Relaxed structures: YRh2

One point defect at a time was put into YRh2: Rh vacancy; Y-on-Rh antisite; H interstitial. The perfect cell has 24 atoms. Its lattice was held, and the atoms relaxed.

A neutral Y-on-Rh antisite in YRh2 (Fd-3m), 24-atom cell, relaxed in PBEsol (VASP):
{"group": "R-3m", "cell": {"a": 10.524, "c": 12.89}, "sites": [["Rh", "9e", 0, 0.5, 0], ["Rh", "18g", 0, 0.2483, 0.5], ["Rh", "18h", 0.0859, 0.1718, 0.1672], ["Y", "3a", 0, 0, 0], ["Y", "6c", 0, 0, 0.3785], ["Y", "18h", 0.0138, 0.5069, 0.376]]}

A neutral H interstitial in YRh2 (Fd-3m), 24-atom cell, relaxed in PBEsol (VASP):
25
Lattice="-7.4418 0 0 0 7.4418 0 0 0 -7.4418" pbc="T T T"
Rh -2.778 0.904 -6.537
Rh -0.925 2.768 -6.539
Rh -6.538 4.664 -6.537
Rh -4.674 6.517 -6.539
Y -5.642 1.8 -5.619
Y -1.88 5.561 -5.589
H -4.104 3.338 -5.401
Rh -0.929 0.924 -4.649
Rh -2.734 2.747 -4.639
Rh -4.695 4.708 -4.639
Rh -6.518 6.513 -4.649
Y -3.719 0.016 -3.723
Y -7.425 3.722 -3.723
Rh -6.515 0.927 -2.792
Rh -4.655 2.786 -2.799
Rh -2.792 4.65 -2.803
Rh -0.939 6.503 -2.805
Y -1.845 1.848 -1.865
Y -5.594 5.597 -1.865
Rh -4.651 0.934 -0.941
Rh -6.508 2.791 -0.941
Rh -0.944 4.638 -0.946
Rh -2.804 6.498 -0.946
Y -3.727 3.715 -0.09
Y -0.03 7.412 -0.022
